Relaxed structures: Pb2HfSnO6

Biaxial strain was applied to Pb2HfSnO6 in the (001) plane. Positive strain is tensile. The atoms and the rest of the lattice relaxed, so that the only stress is the imposed one.

Pb2HfSnO6 (P4mm), -1% biaxial strain in the (001) plane, relaxed in PBEsol (VASP):
{"group": "P4mm", "cell": {"a": 4.064, "c": 8.309}, "sites": [["Hf", "1b", 0.5, 0.5, 0.2788], ["O", "1b", 0.5, 0.5, 0.0163], ["O", "1b", 0.5, 0.5, 0.5184], ["O", "2c", 0, 0.5, 0.2492], ["O", "2c", 0, 0.5, 0.7432], ["Pb", "1a", 0, 0, 0.058], ["Pb", "1a", 0, 0, 0.5581], ["Sn", "1b", 0.5, 0.5, 0.7757]]}

Pb2HfSnO6 (P4mm), -0.5% biaxial strain in the (001) plane, relaxed in PBEsol (VASP):
{"group": "P4mm", "cell": {"a": 4.084, "c": 8.271}, "sites": [["Hf", "1b", 0.5, 0.5, 0.2774], ["O", "1b", 0.5, 0.5, 0.0161], ["O", "1b", 0.5, 0.5, 0.5182], ["O", "2c", 0, 0.5, 0.2496], ["O", "2c", 0, 0.5, 0.7438], ["Pb", "1a", 0, 0, 0.0585], ["Pb", "1a", 0, 0, 0.5586], ["Sn", "1b", 0.5, 0.5, 0.7745]]}

Pb2HfSnO6 (P4mm), +0.5% biaxial strain in the (001) plane, relaxed in PBEsol (VASP):
{"group": "P4mm", "cell": {"a": 4.125, "c": 8.206}, "sites": [["Hf", "1b", 0.5, 0.5, 0.2751], ["O", "1b", 0.5, 0.5, 0.0157], ["O", "1b", 0.5, 0.5, 0.5177], ["O", "2c", 0, 0.5, 0.2502], ["O", "2c", 0, 0.5, 0.7444], ["Pb", "1a", 0, 0, 0.0598], ["Pb", "1a", 0, 0, 0.5601], ["Sn", "1b", 0.5, 0.5, 0.7727]]}

Pb2HfSnO6 (P4mm), +1% biaxial strain in the (001) plane, relaxed in PBEsol (VASP):
{"group": "P4mm", "cell": {"a": 4.146, "c": 8.178}, "sites": [["Hf", "1b", 0.5, 0.5, 0.2741], ["O", "1b", 0.5, 0.5, 0.0154], ["O", "1b", 0.5, 0.5, 0.5174], ["O", "2c", 0, 0.5, 0.2503], ["O", "2c", 0, 0.5, 0.7445], ["Pb", "1a", 0, 0, 0.0607], ["Pb", "1a", 0, 0, 0.561], ["Sn", "1b", 0.5, 0.5, 0.7719]]}

Pb2HfSnO6 (P4mm), +1% biaxial strain in the (001) plane, other dimensions held, relaxed in PBEsol (VASP):
{"group": "P4mm", "cell": {"a": 4.146, "c": 8.237}, "sites": [["Hf", "1b", 0.5, 0.5, 0.2748], ["O", "1b", 0.5, 0.5, 0.0152], ["O", "1b", 0.5, 0.5, 0.517], ["O", "2c", 0, 0.5, 0.2501], ["O", "2c", 0, 0.5, 0.7436], ["Pb", "1a", 0, 0, 0.0618], ["Pb", "1a", 0, 0, 0.5617], ["Sn", "1b", 0.5, 0.5, 0.7723]]}
